Computed properties of GeSnO2Br2 (P4mm)

GeSnO2Br2 was modelled from PbSnO2Br2 (P4mm; itself made from BiOCl by substitution) by replacing Pb by Ge.

Method
VASP relaxed the cell in r2SCAN+rVV10, with PBE PAW potentials (O, Ge_d, Br, Sn_d), a 520 eV cutoff, Gaussian smearing of 0.1 eV. A copy was also relaxed with rev-vdW-DF2 (VASP).

Computing times, on virtual CPUs of a shared Intel Xeon server
Method | k-points | One run
r2SCAN+rVV10 (VASP) | 9×9×4 | 3.5 min on 1 CPU
rev-vdW-DF2 (VASP) | 9×9×4 | 84 s on 1 CPU
SCAN (VASP) | 9×9×4 | 4.8 min on 1 CPU
One run is the wall time to compute the 6-atom cell from scratch, at fixed geometry with those k-points, plus any analysis of its bands, orbitals and charges, which differs between methods.

A machine-learned potential finds that this structure, once disturbed, distorts and gains at least 137 meV per atom. The formation energy's elemental references include the Br2 molecule. The density of states is a broadened average over interpolated bands, and can be 20% or more from the value at the Fermi level itself.

Structure
The crystal is tetragonal (P4mm). Its primitive cell in extended XYZ format, in Å:
6
Lattice="3.6426 0 0 0 3.6426 0 0 0 8.179" pbc="T T T"
O 0 1.821 0.007
O 1.821 0 0.007
Br 1.821 1.821 5.43
Br 0 0 2.694
Sn 0 0 7.074
Ge 1.821 1.821 1.147

Properties
Property | r2SCAN+rVV10 | rev-vdW-DF2
Formation energy (eV/atom) | −1.071 | −1.081
Volume per atom (Å³) | 18.09 | 18.49
Density of states at E_F (states/eV per atom) | 0.49 | 0.54

It has no band gap in r2SCAN+rVV10, and the states at the Fermi level are mainly Br p and Ge s.